Relaxed structures: BaPt5

In BaPt5, every Pt atom was replaced by Pd, Ag, Sn or Au. Each began in the structure of BaPt5, and the atoms and the lattice relaxed within its symmetry.

BaPd5 (P6/mmm), relaxed in PBE (VASP):
{"group": "P6/mmm", "cell": {"a": 5.576, "c": 4.41}, "sites": [["Ba", "1a", 0, 0, 0], ["Pd", "2c", "1/3", "2/3", 0], ["Pd", "3g", 0, 0.5, 0.5]]}

BaAg5 (P6/mmm), relaxed in r2SCAN (VASP):
{"group": "P6/mmm", "cell": {"a": 5.895, "c": 4.533}, "sites": [["Ag", "2c", "1/3", "2/3", 0], ["Ag", "3g", 0, 0.5, 0.5], ["Ba", "1a", 0, 0, 0]]}

BaAg5 (P6/mmm), relaxed in PBE (VASP):
{"group": "P6/mmm", "cell": {"a": 5.938, "c": 4.598}, "sites": [["Ag", "2c", "1/3", "2/3", 0], ["Ag", "3g", 0, 0.5, 0.5], ["Ba", "1a", 0, 0, 0]]}

BaSn5 (P6/mmm), unstable to distortion according to a learned potential, relaxed in r2SCAN (VASP):
{"group": "P6/mmm", "cell": {"a": 6.528, "c": 5.192}, "sites": [["Ba", "1a", 0, 0, 0], ["Sn", "2c", "1/3", "2/3", 0], ["Sn", "3g", 0, 0.5, 0.5]]}

BaSn5 (P6/mmm), unstable to distortion according to a learned potential, relaxed in PBE (VASP):
{"group": "P6/mmm", "cell": {"a": 6.545, "c": 5.293}, "sites": [["Ba", "1a", 0, 0, 0], ["Sn", "2c", "1/3", "2/3", 0], ["Sn", "3g", 0, 0.5, 0.5]]}

BaAu5 (P6/mmm), relaxed in rSCAN (VASP):
{"group": "P6/mmm", "cell": {"a": 5.877, "c": 4.492}, "sites": [["Au", "2c", "1/3", "2/3", 0], ["Au", "3g", 0, 0.5, 0.5], ["Ba", "1a", 0, 0, 0]]}

BaAg5 (P6/mmm), held on the lattice of BaPt5, relaxed in r2SCAN (VASP):
{"group": "P6/mmm", "cell": {"a": 5.583, "c": 4.314}, "sites": [["Ag", "2c", "1/3", "2/3", 0], ["Ag", "3g", 0, 0.5, 0.5], ["Ba", "1a", 0, 0, 0]]}

BaAg5 (P6/mmm), held on the lattice of BaPt5, relaxed in PBE (VASP):
{"group": "P6/mmm", "cell": {"a": 5.604, "c": 4.354}, "sites": [["Ag", "2c", "1/3", "2/3", 0], ["Ag", "3g", 0, 0.5, 0.5], ["Ba", "1a", 0, 0, 0]]}
